Crystal record: Pb2CuH6 (I4/mmm)

This crystal was derived from Pb2HgF6 (I4/mmm; itself made from Ba2ZnF6 by substitution) by replacing F by H, then replacing Hg by Cu.

Method
Structure relaxed by PBEsol in our DFT code. Relaxed separately: the machine-learned potential PET-OMAD-S, r2SCAN (our DFT code) and LDA (VASP).

Computing times, on virtual CPUs of a shared Intel Xeon (Granite Rapids) server
Method | k-points | One run
PBEsol (our DFT code) | 9×9×9 | 39 s on 1 CPU
LDA (VASP) | 9×9×9 | not given
r2SCAN (our DFT code) | 9×9×9 | 36 s on 1 CPU
PET-OMAD-S | n/a | under 1 s on 1 CPU
One run is the wall time to compute the 9-atom cell from scratch, at fixed geometry with those k-points, plus any analysis of its bands, orbitals and charges, which differs between methods.

The cell's proportions changed by 23% as it relaxed. A machine-learned potential finds that this structure, once disturbed, distorts and gains at least 33 meV per atom. The density of states is a broadened average over interpolated bands, and can be 20% or more from the value at the Fermi level itself. PBEsol: This metal's phonons change too much with the k-mesh or smearing to give.

Structure
The crystal is tetragonal (I4/mmm). Its primitive cell in POSCAR format:
Pb2CuH6
1.0
-1.8808 1.8808 6.6952
1.8808 -1.8808 6.6952
1.8808 1.8808 -6.6952
H Cu Pb
6 1 2
Direct
0.6173 0.6173 0
0.3827 0.3827 0
0.5 0 0.5
0.25 0.75 0.5
0.75 0.25 0.5
0 0.5 0.5
0.5 0.5 0
0.8548 0.8548 0
0.1452 0.1452 0

Properties
Property | PBEsol | PET-OMAD-S | r2SCAN | LDA
Formation energy (eV/atom) | 0.338 | 0.332 | 0.393 | n/a
Volume per atom (Å³) | 10.53 | 10.52 | 10.94 | 10.24
Bulk modulus (GPa) | 59 | 65 | n/a | n/a
Density of states at E_F (states/eV per atom) | 0.15 | n/a | 0.13 | 0.14

It has no band gap in PBEsol. Local-orbital rev-vdW-DF2 in the program CP2K has no result, as it relaxes the crystal to another structure.

Stability
At 0 K, PBEsol finds it unstable, with imaginary vibration at the zone centre (down to 134i cm⁻¹). In PBEsol it is unstable against its elements.